Relaxed structures: Li3Bi

Films of Li3Bi were cut with (0001), (10-10) or (10-11) faces. Each has the bulk's composition, and bare surfaces. The in-plane lattice was held at the bulk's, and all atoms relaxed.

The (10-10) surface of Li3Bi (P63/mmc), 8.3 Å film, relaxed in PBE (GPAW):
16
Lattice="4.7995 0 0 0 8.5261 0 0 0 19.912" pbc="T T F"
Bi 0 2.132 6.659
Li 0 4.734 6.739
Li 0 8.055 6.739
Li 2.4 2.132 7.803
Li 2.4 6.395 7.875
Bi 0 6.395 9.099
Li 0 0.779 9.282
Li 0 3.484 9.282
Li 2.4 5.042 10.63
Li 2.4 7.747 10.63
Bi 2.4 2.132 10.813
Li 0 2.132 12.037
Li 0 6.395 12.109
Li 2.4 0.471 13.173
Li 2.4 3.792 13.173
Bi 2.4 6.395 13.253

The (10-11) surface of Li3Bi (P63/mmc), 11.2 Å film, relaxed in PBE (GPAW):
24
Lattice="4.7995 0 0 -2.3998 9.4853 0 0 0 23.563" pbc="T T F"
Li 2.4 8.577 5.543
Bi 0 8.385 6.79
Li 0 5.767 7.724
Li 2.4 7.833 8.179
Li 2.4 1.286 8.286
Li 0 3.06 9.261
Bi 2.4 4.684 9.287
Li 0 8.45 9.7
Bi 0 0.501 10.479
Li 0 5.386 10.675
Li 2.4 2.378 11.07
Li 2.4 7.234 11.222
Li 2.4 0.047 12.341
Li 2.4 4.903 12.493
Li 0 1.895 12.888
Bi 0 6.779 13.084
Li 2.4 8.317 13.863
Bi 2.4 2.597 14.275
Li 0 4.221 14.302
Li 2.4 5.995 15.277
Li 0 8.933 15.384
Li 0 1.513 15.838
Bi 2.4 8.381 16.773
Li 0 8.189 18.02
